Relaxed structures: LaPtAs

The outermost plane of La on both faces of a (110) film of LaPtAs was replaced by Y, Eu or Gd. The film has 15 atoms in its cell. They relaxed, at the in-plane lattice that an earlier step gave it.

A (110) film of LaPtAs, about 7 Å thick (on the ordered crystal's own axes), relaxed in PBEsol:
15
Lattice="8.0925 0.0001 0 -2.1749 5.5199 0 0 0 18.9335" pbc="T T F"
As 1.202 0.625 6.371
La 6.958 2.856 6.751
Pt 4.932 5.133 6.819
As 5.085 0.484 7.883
La 2.863 2.779 8.029
Pt 0.62 5.119 7.957
La 0.028 0.011 9.467
Pt 5.773 2.275 9.467
As 0.076 3.218 9.467
La 1.814 5.44 10.905
Pt 1.77 2.199 10.976
As 4.049 3.114 11.05
Pt 4.933 5.131 12.114
La 7.037 2.657 12.183
As 1.305 0.363 12.563

A (110) film of LaPtAs, about 7 Å thick (on the ordered crystal's own axes), relaxed in r2SCAN:
15
Lattice="8.0925 0.0001 0 -2.1749 5.5199 0 0 0 18.9335" pbc="T T F"
As 1.22 0.6 6.28
La -1.13 2.868 6.688
Pt 4.927 5.154 6.769
As 5.08 0.502 7.846
Pt 0.609 5.111 7.934
La 2.863 2.777 8.002
La 0.022 0.009 9.467
Pt 5.766 2.272 9.467
As 0.072 3.217 9.467
La 1.813 5.442 10.931
Pt 1.757 2.197 10.999
As 4.058 3.098 11.088
La -1.045 2.651 12.245
Pt 4.944 5.112 12.165
As 1.302 0.393 12.654

A (110) film of LaPtAs, about 7 Å thick (on the ordered crystal's own axes), with Y for the outermost La, relaxed in PBEsol:
15
Lattice="8.0925 0.0001 0 -2.1749 5.5199 0 0 0 19.1915" pbc="T T F"
As 1.192 0.437 6.454
Pt 4.927 5.065 7.017
Y 6.958 2.826 7.071
As 5.082 0.549 7.916
Pt 0.662 5.11 8.088
La 2.897 2.775 8.153
La 0.057 0.022 9.596
Pt 5.774 2.275 9.596
As 0.105 3.23 9.596
La 1.836 5.467 11.038
Pt 1.795 2.234 11.103
As 4.091 3.065 11.275
Y 7.016 2.679 12.12
Pt 4.883 5.177 12.174
As 1.17 0.494 12.737

A (110) film of LaPtAs, about 7 Å thick (on the ordered crystal's own axes), with Y for the outermost La, relaxed in r2SCAN:
15
Lattice="8.0925 0.0001 0 -2.1749 5.5199 0 0 0 19.1915" pbc="T T F"
As 1.202 0.426 6.38
Y 6.954 2.846 7.03
Pt 4.926 5.085 6.962
As 5.084 0.553 7.903
La 2.896 2.777 8.114
Pt 0.649 5.104 8.059
La 0.043 0.017 9.596
Pt 5.775 2.275 9.596
As 0.108 3.231 9.596
Pt 1.781 2.23 11.132
La 1.837 5.464 11.078
As 4.095 3.064 11.289
Y 7.027 2.663 12.161
Pt 4.896 5.161 12.23
As 1.17 0.508 12.811

A (110) film of LaPtAs, about 7 Å thick (on the ordered crystal's own axes), with Eu for the outermost La, spin-polarized, relaxed in PBEsol:
15
Lattice="8.0925 0.0001 0 -2.1749 5.5199 0 0 0 19.1915" pbc="T T F"
As 1.23 0.48 6.507
Eu -1.077 2.775 6.844
Pt 4.927 5.137 6.948
As 5.127 0.394 8.097
La 2.887 2.741 8.133
Pt 0.671 5.096 8.103
La 0.021 0.008 9.596
Pt 5.725 2.256 9.596
As 0.041 3.205 9.596
Pt 1.792 2.251 11.089
As 4.018 3.209 11.095
La 1.806 5.485 11.058
Pt 4.932 5.124 12.244
Eu -1.07 2.756 12.347
As 1.227 0.488 12.684

A (110) film of LaPtAs, about 7 Å thick (on the ordered crystal's own axes), with Eu for the outermost La, spin-polarized, relaxed in r2SCAN:
15
Lattice="8.0925 0.0001 0 -2.1749 5.5199 0 0 0 19.1915" pbc="T T F"
As 1.245 0.452 6.436
Eu -1.07 2.771 6.749
Pt 4.919 5.155 6.903
As 5.125 0.406 8.067
La 2.894 2.742 8.097
Pt 0.667 5.088 8.081
La 0.018 0.007 9.596
Pt 5.714 2.251 9.596
As 0.036 3.203 9.596
Pt 1.783 2.254 11.11
As 4.025 3.199 11.124
La 1.811 5.489 11.094
Pt 4.939 5.106 12.289
Eu -1.067 2.764 12.442
As 1.219 0.519 12.755

A (110) film of LaPtAs, about 7 Å thick (on the ordered crystal's own axes), with Gd for the outermost La, spin-polarized, relaxed in PBEsol:
15
Lattice="8.0925 0.0001 0 -2.1749 5.5199 0 0 0 19.1915" pbc="T T F"
As 1.193 0.514 6.489
Gd 6.959 2.836 7.024
Pt 4.932 5.087 6.997
As 5.084 0.528 7.945
La 2.882 2.773 8.15
Pt 0.652 5.112 8.096
La 0.041 0.016 9.596
Pt 5.771 2.274 9.596
As 0.089 3.224 9.596
La 1.824 5.458 11.042
Pt 1.789 2.227 11.095
As 4.077 3.082 11.246
Gd 7.024 2.673 12.167
Pt 4.902 5.165 12.194
As 1.223 0.438 12.703

A (110) film of LaPtAs, about 7 Å thick (on the ordered crystal's own axes), with Gd for the outermost La, spin-polarized, relaxed in r2SCAN:
15
Lattice="8.0925 0.0001 0 -2.1749 5.5199 0 0 0 19.1915" pbc="T T F"
As 1.202 0.471 6.403
Gd 6.962 2.843 6.987
Pt 4.925 5.096 6.956
As 5.08 0.547 7.907
La 2.89 2.776 8.115
Pt 0.645 5.105 8.069
La 0.038 0.015 9.596
Pt 5.773 2.275 9.596
As 0.096 3.226 9.596
Pt 1.78 2.227 11.122
La 1.832 5.462 11.077
As 4.088 3.065 11.285
Gd 7.03 2.67 12.204
Pt 4.902 5.153 12.235
As 1.2 0.475 12.789
